Computed properties of Ge5Si4C3 (Pm)

The starting structure is that of Ge (Fd-3m), with 1/3 of the Ge replaced by Si and 1/4 of the Ge replaced by C in one ordered arrangement.

We optimised the atoms and lattice with plane-wave r2SCAN in VASP, keeping the symmetry. For comparison we relaxed it with the machine-learned potential SevenNet-0.

Computing times, on virtual CPUs of a shared Intel Xeon server
Method | k-points | One run
r2SCAN (VASP) | 5×9×4 | not given
r2SCAN (GPAW) | 5×9×4 | 2.7 min on 8 CPUs
MS2 (VASP) | 5×9×4 | not given
rMS-RPBEl (VASP) | 5×9×4 | not given
HSE06 (VASP) | 6×10×4 | not given
SevenNet-0 | n/a | under 1 s on 1 CPU
One run is the wall time to compute the 12-atom cell from scratch, at fixed geometry with those k-points, plus any analysis of its bands, orbitals and charges, which differs between methods. HSE06 (VASP) takes its exact exchange from every second k-point along each axis.

The formation energy's elemental references include diamond-cubic C. The density of states is a broadened average over interpolated bands, and can be 20% or more from the value at the Fermi level itself.

data_Ge5Si4C3
_symmetry_space_group_name_H-M 'Pm'
_symmetry_Int_Tables_number 6
_cell_length_a 6.259
_cell_length_b 3.569
_cell_length_c 8.769
_cell_angle_alpha 90
_cell_angle_beta 90.03
_cell_angle_gamma 90
loop_
_atom_site_label
_atom_site_fract_x
_atom_site_fract_y
_atom_site_fract_z
C1 0.1823 0.5 0.9041
C2 0.6164 0 0.6581
C3 0.3745 0 0.6036
Si1 0.4593 0.5 0.9853
Si2 0.8336 0.5 0.3266
Si3 0.025 0 0.2534
Si4 0.3431 0 0.3847
Ge1 0.0348 0 0.9745
Ge2 0.6553 0 0.8874
Ge3 0.7905 0.5 0.5933
Ge4 0.1995 0.5 0.6768
Ge5 0.4857 0.5 0.2522

Property | r2SCAN | SevenNet-0
Formation energy (eV/atom) | 0.402 | 0.382
Volume per atom (Å³) | 16.32 | 16.82
Bulk modulus (GPa) | n/a | 62
Density of states within 0.4 eV of E_F (states/eV per atom) | 0.07 | n/a

It has no band gap in r2SCAN. The tight-binding model GFN1-xTB has no result, as it relaxes the parent to another structure.

At 0 K, SevenNet-0 finds no imaginary vibration in a supercell of 48 atoms. In r2SCAN it is unstable against its elements.